Relaxed structures: ZrGeO4

Films of ZrGeO4 with (110) faces were cut to different thicknesses. Each has the bulk's composition, and bare surfaces. Indices refer to the conventional cell of the ordered crystal (I41/amd). The in-plane lattice was held at the bulk's, and all atoms relaxed.

ZrGeO4 (I41/amd), relaxed in r2SCAN+rVV10:
{"group": "I4_1/amd", "origin": 2, "cell": {"a": 6.694, "c": 6.27}, "sites": [["Ge", "4a", 0, 0.25, 0.875], ["O", "16h", 0, 0.0623, 0.6828], ["Zr", "4b", 0, 0.25, 0.375]]}

The (110) surface of ZrGeO4 (I41/amd), 4.7 Å film, relaxed in HSE06:
12
Lattice="5.6782 -0.0002 0 -2.2309 5.2216 0 0 0 17.1462" pbc="T T F"
O 4.254 1.065 6.403
O -0.807 4.156 6.403
Ge -1.115 2.611 7.177
Zr 2.839 0 7.514
O 3.121 2.216 8.212
O 0.326 3.005 8.212
O 1.442 0.395 8.934
O 2.006 4.827 8.934
Zr 1.724 2.611 9.633
Ge 0 0 9.969
O 0.308 1.545 10.743
O 3.139 3.676 10.743

The (110) surface of ZrGeO4 (I41/amd), 4.7 Å film, relaxed in PBEsol:
12
Lattice="5.6828 0 0 -2.2325 5.2259 0 0 0 17.1462" pbc="T T F"
O 4.268 1.053 6.395
O -0.818 4.173 6.395
Ge -1.116 2.613 7.173
Zr 2.841 0 7.511
O 3.12 2.19 8.214
O 0.33 3.036 8.214
O 1.446 0.423 8.932
O 2.004 4.803 8.932
Zr 1.725 2.613 9.635
Ge 0 0 9.973
O 0.298 1.56 10.751
O 3.152 3.666 10.751

The (110) surface of ZrGeO4 (I41/amd), 4.7 Å film, relaxed in r2SCAN:
12
Lattice="5.6897 0.0035 0 -2.232 5.2336 0 0 0 17.1462" pbc="T T F"
O 4.276 1.071 6.398
O -0.818 4.166 6.398
Ge -1.116 2.617 7.179
Zr 2.845 0.002 7.504
O 3.13 2.221 8.214
O 0.328 3.017 8.214
O 1.444 0.4 8.932
O 2.014 4.837 8.932
Zr 1.729 2.619 9.642
Ge 0 0 9.967
O 0.298 1.549 10.748
O 3.16 3.688 10.748

The (110) surface of ZrGeO4 (I41/amd), 4.7 Å film, relaxed in r2SCAN+rVV10:
12
Lattice="5.6776 0.008 0 -2.2231 5.2243 0 0 0 17.1462" pbc="T T F"
O 4.275 1.07 6.4
O -0.82 4.163 6.4
Ge -1.112 2.612 7.18
Zr 2.839 0.004 7.502
O 3.124 2.218 8.212
O 0.331 3.015 8.212
O 1.442 0.402 8.934
O 2.012 4.83 8.934
Zr 1.727 2.616 9.644
Ge 0 0 9.966
O 0.292 1.551 10.746
O 3.163 3.682 10.746

The (110) surface of ZrGeO4 (I41/amd), 7.1 Å film, relaxed in HSE06:
18
Lattice="5.6782 -0.0002 0 -2.2309 5.2216 0 0 0 19.5174" pbc="T T F"
O 4.239 1.064 6.423
O -0.791 4.157 6.423
Ge -1.115 2.611 7.224
Zr 2.839 0 7.499
O 3.141 2.238 8.255
O 0.306 2.984 8.255
O 1.404 0.508 8.869
O 2.043 4.714 8.869
Ge 0 0 9.759
Zr 1.724 2.611 9.759
O -0.085 1.491 10.648
O 3.532 3.73 10.648
O 2.624 1.454 11.262
O 0.824 3.768 11.262
Zr -1.115 2.611 12.018
Ge 2.839 0 12.294
O 4.134 0.905 13.094
O -0.687 4.316 13.094

The (110) surface of ZrGeO4 (I41/amd), 7.1 Å film, relaxed in PBEsol:
18
Lattice="5.6828 0 0 -2.2325 5.2259 0 0 0 19.5174" pbc="T T F"
O 4.25 1.052 6.412
O -0.8 4.174 6.412
Ge -1.116 2.613 7.218
Zr 2.841 0 7.496
O 3.139 2.219 8.254
O 0.311 3.007 8.254
O 1.411 0.526 8.868
O 2.039 4.7 8.868
Ge 0 0 9.759
Zr 1.725 2.613 9.759
O -0.07 1.504 10.65
O 3.521 3.722 10.65
O 2.643 1.467 11.263
O 0.807 3.758 11.263
Zr -1.116 2.613 12.022
Ge 2.841 0 12.3
O 4.153 0.905 13.105
O -0.703 4.321 13.105

The (110) surface of ZrGeO4 (I41/amd), 7.1 Å film, relaxed in r2SCAN:
18
Lattice="5.6897 0.0035 0 -2.232 5.2336 0 0 0 19.5174" pbc="T T F"
O 4.257 1.07 6.413
O -0.8 4.167 6.413
Ge -1.116 2.617 7.221
Zr 2.845 0.002 7.489
O 3.15 2.245 8.254
O 0.307 2.992 8.254
O 1.408 0.508 8.868
O 2.05 4.729 8.868
Ge 0 0 9.759
Zr 1.729 2.619 9.759
O -0.086 1.494 10.65
O 3.543 3.743 10.65
O 2.631 1.458 11.264
O 0.827 3.779 11.264
Zr -1.116 2.617 12.028
Ge 2.845 0.002 12.297
O 4.146 0.902 13.104
O -0.689 4.336 13.104

The (110) surface of ZrGeO4 (I41/amd), 7.1 Å film, relaxed in r2SCAN+rVV10:
18
Lattice="5.6776 0.008 0 -2.2231 5.2243 0 0 0 19.5174" pbc="T T F"
O 4.256 1.069 6.417
O -0.802 4.164 6.417
Ge -1.112 2.612 7.222
Zr 2.839 0.004 7.489
O 3.146 2.242 8.255
O 0.309 2.99 8.255
O 1.407 0.51 8.87
O 2.048 4.723 8.87
Ge 0 0 9.759
Zr 1.727 2.616 9.759
O -0.084 1.494 10.648
O 3.539 3.738 10.648
O 2.629 1.459 11.262
O 0.826 3.774 11.262
Zr -1.112 2.612 12.028
Ge 2.839 0.004 12.295
O 4.144 0.898 13.101
O -0.689 4.334 13.101

The (110) surface of ZrGeO4 (I41/amd), 9.5 Å film, relaxed in HSE06:
24
Lattice="5.6782 -0.0002 0 -2.2309 5.2216 0 0 0 21.8886" pbc="T T F"
O 4.244 1.059 6.428
O -0.797 4.163 6.428
Ge -1.115 2.611 7.219
Zr 2.839 0 7.503
O 3.132 2.245 8.24
O 0.315 2.977 8.24
O 1.415 0.509 8.887
O 2.032 4.713 8.887
Zr 1.724 2.611 9.742
Ge 0 0 9.783
O -0.063 1.478 10.679
O 3.51 3.743 10.679
O 2.776 1.478 11.21
O 0.671 3.744 11.21
Ge 2.839 0 12.105
Zr -1.115 2.611 12.146
O 4.254 0.508 13.002
O -0.807 4.713 13.002
O 0.293 2.245 13.648
O 3.154 2.976 13.648
Zr 0 0 14.385
Ge 1.724 2.611 14.669
O 1.405 1.059 15.461
O 2.042 4.163 15.461

The (110) surface of ZrGeO4 (I41/amd), 9.5 Å film, relaxed in PBEsol:
24
Lattice="5.6828 0 0 -2.2325 5.2259 0 0 0 21.8886" pbc="T T F"
O 4.256 1.046 6.416
O -0.806 4.18 6.416
Ge -1.116 2.613 7.212
Zr 2.841 0 7.499
O 3.13 2.226 8.238
O 0.32 3 8.238
O 1.422 0.527 8.884
O 2.029 4.699 8.884
Zr 1.725 2.613 9.741
Ge 0 0 9.783
O -0.055 1.491 10.679
O 3.505 3.735 10.679
O 2.786 1.491 11.21
O 0.664 3.735 11.21
Ge 2.841 0 12.106
Zr -1.116 2.613 12.147
O 4.263 0.527 13.004
O -0.813 4.699 13.004
O 0.289 2.226 13.651
O 3.162 3 13.651
Zr 0 0 14.389
Ge 1.725 2.613 14.677
O 1.415 1.046 15.472
O 2.036 4.18 15.472

The (110) surface of ZrGeO4 (I41/amd), 9.5 Å film, relaxed in r2SCAN:
24
Lattice="5.6897 0.0035 0 -2.232 5.2336 0 0 0 21.8886" pbc="T T F"
O 4.263 1.065 6.416
O -0.805 4.172 6.416
Ge -1.116 2.617 7.215
Zr 2.845 0.002 7.491
O 3.142 2.253 8.238
O 0.316 2.985 8.238
O 1.418 0.51 8.883
O 2.039 4.727 8.883
Zr 1.729 2.619 9.742
Ge 0 0 9.78
O -0.066 1.48 10.678
O 3.523 3.757 10.678
O 2.779 1.482 11.211
O 0.678 3.755 11.211
Ge 2.845 0.002 12.109
Zr -1.116 2.617 12.147
O 4.263 0.511 13.006
O -0.806 4.726 13.006
O 0.297 2.251 13.651
O 3.161 2.986 13.651
Zr 0 0 14.397
Ge 1.729 2.619 14.674
O 1.418 1.063 15.472
O 2.039 4.174 15.472

The (110) surface of ZrGeO4 (I41/amd), 9.5 Å film, relaxed in r2SCAN+rVV10:
24
Lattice="5.6776 0.008 0 -2.2231 5.2243 0 0 0 21.8886" pbc="T T F"
O 4.261 1.063 6.422
O -0.807 4.169 6.422
Ge -1.112 2.612 7.219
Zr 2.839 0.004 7.494
O 3.138 2.25 8.242
O 0.317 2.982 8.242
O 1.418 0.51 8.887
O 2.037 4.722 8.887
Zr 1.727 2.616 9.745
Ge 0 0 9.781
O -0.064 1.479 10.68
O 3.518 3.754 10.68
O 2.775 1.483 11.209
O 0.68 3.75 11.209
Ge 2.839 0.004 12.107
Zr -1.112 2.612 12.143
O 4.257 0.514 13.001
O -0.802 4.718 13.001
O 0.299 2.246 13.646
O 3.156 2.986 13.646
Zr 0 0 14.395
Ge 1.727 2.616 14.67
O 1.423 1.059 15.466
O 2.032 4.173 15.466

The (110) surface of ZrGeO4 (I41/amd), 11.9 Å film, relaxed in HSE06:
30
Lattice="5.6782 -0.0002 0 -2.2309 5.2216 0 0 0 24.2598" pbc="T T F"
O 4.247 1.057 6.43
O -0.8 4.164 6.43
Ge -1.115 2.611 7.221
Zr 2.839 0 7.504
O 3.131 2.243 8.239
O 0.316 2.978 8.239
O 1.418 0.51 8.89
O 2.029 4.711 8.89
Zr 1.724 2.611 9.744
Ge 0 0 9.78
O -0.073 1.483 10.665
O 3.52 3.738 10.665
O 2.773 1.486 11.225
O 0.674 3.736 11.225
Ge 2.839 0 12.13
Zr -1.115 2.611 12.13
O 4.231 0.523 13.034
O -0.784 4.699 13.034
O 0.331 2.095 13.595
O 3.116 3.126 13.595
Zr 0 0 14.516
Ge 1.724 2.611 14.479
O 1.812 1.106 15.369
O 1.636 4.115 15.369
O 4.787 1.15 16.021
O -1.34 4.072 16.021
Zr 2.839 0 16.756
Ge -1.115 2.611 17.039
O 3.258 1.71 17.83
O 0.189 3.511 17.83

The (110) surface of ZrGeO4 (I41/amd), 11.9 Å film, relaxed in PBEsol:
30
Lattice="5.6828 0 0 -2.2325 5.2259 0 0 0 24.2598" pbc="T T F"
O 4.259 1.044 6.418
O -0.808 4.182 6.418
Ge -1.116 2.613 7.212
Zr 2.841 0 7.499
O 3.129 2.225 8.236
O 0.322 3.001 8.236
O 1.425 0.528 8.887
O 2.025 4.697 8.887
Zr 1.725 2.613 9.743
Ge 0 0 9.779
O -0.065 1.496 10.664
O 3.515 3.73 10.664
O 2.784 1.499 11.224
O 0.666 3.727 11.224
Ge 2.841 0 12.13
Zr -1.116 2.613 12.13
O 4.242 0.536 13.036
O -0.792 4.69 13.036
O 0.324 2.085 13.596
O 3.126 3.141 13.596
Zr 0 0 14.517
Ge 1.725 2.613 14.481
O 1.799 1.095 15.373
O 1.651 4.131 15.373
O 4.775 1.138 16.024
O -1.324 4.088 16.024
Zr 2.841 0 16.761
Ge -1.116 2.613 17.048
O 3.245 1.714 17.842
O 0.205 3.512 17.842

The (110) surface of ZrGeO4 (I41/amd), 11.9 Å film, relaxed in r2SCAN:
30
Lattice="5.6897 0.0035 0 -2.232 5.2336 0 0 0 24.2598" pbc="T T F"
O 4.266 1.063 6.417
O -0.808 4.174 6.417
Ge -1.116 2.617 7.214
Zr 2.845 0.002 7.49
O 3.141 2.251 8.235
O 0.317 2.986 8.235
O 1.421 0.511 8.885
O 2.036 4.726 8.885
Zr 1.729 2.619 9.742
Ge 0 0 9.775
O -0.076 1.485 10.664
O 3.533 3.753 10.664
O 2.777 1.49 11.223
O 0.681 3.747 11.223
Ge 2.845 0.002 12.13
Zr -1.116 2.617 12.13
O 4.24 0.523 13.037
O -0.782 4.714 13.037
O 0.334 2.105 13.596
O 3.124 3.132 13.596
Zr 0 0 14.518
Ge 1.729 2.619 14.485
O 1.817 1.111 15.375
O 1.64 4.126 15.375
O 4.797 1.158 16.025
O -1.34 4.08 16.025
Zr 2.845 0.002 16.77
Ge -1.116 2.617 17.046
O 3.263 1.725 17.843
O 0.195 3.512 17.843

The (110) surface of ZrGeO4 (I41/amd), 11.9 Å film, relaxed in r2SCAN+rVV10:
30
Lattice="5.6776 0.008 0 -2.2231 5.2243 0 0 0 24.2598" pbc="T T F"
O 4.264 1.062 6.425
O -0.809 4.17 6.425
Ge -1.112 2.612 7.221
Zr 2.839 0.004 7.495
O 3.136 2.249 8.242
O 0.318 2.984 8.242
O 1.421 0.511 8.892
O 2.034 4.721 8.892
Zr 1.727 2.616 9.748
Ge 0 0 9.779
O -0.074 1.483 10.668
O 3.529 3.749 10.668
O 2.771 1.49 11.224
O 0.683 3.742 11.224
Ge 2.839 0.004 12.13
Zr -1.112 2.612 12.13
O 4.232 0.526 13.036
O -0.778 4.706 13.036
O 0.334 2.102 13.592
O 3.12 3.13 13.592
Zr 0 0 14.512
Ge 1.727 2.616 14.48
O 1.815 1.109 15.368
O 1.639 4.124 15.368
O 4.786 1.16 16.018
O -1.332 4.073 16.018
Zr 2.839 0.004 16.764
Ge -1.112 2.612 17.038
O 3.252 1.73 17.834
O 0.203 3.502 17.834
